Relaxed structures: Ti2N

In Ti2N, every Ti atom was replaced by Al or W. Each began in the structure of Ti2N, and the atoms and the lattice relaxed within its symmetry.

Al2N (I41/amd), relaxed in PBEsol:
{"group": "I4_1/amd", "origin": 2, "cell": {"a": 4.245, "c": 7.607}, "sites": [["Al", "8e", 0, 0.25, 0.1325], ["N", "4a", 0, 0.25, 0.875]]}

W2N (I41/amd), relaxed in PBEsol:
{"group": "I4_1/amd", "origin": 2, "cell": {"a": 4.252, "c": 7.899}, "sites": [["N", "4a", 0, 0.25, 0.875], ["W", "8e", 0, 0.25, 0.1404]]}

W2N (I41/amd), held on the lattice of Ti2N, relaxed in PBEsol:
{"group": "I4_1/amd", "origin": 2, "cell": {"a": 4.106, "c": 8.774}, "sites": [["N", "4a", 0, 0.25, 0.875], ["W", "8e", 0, 0.25, 0.1353]]}
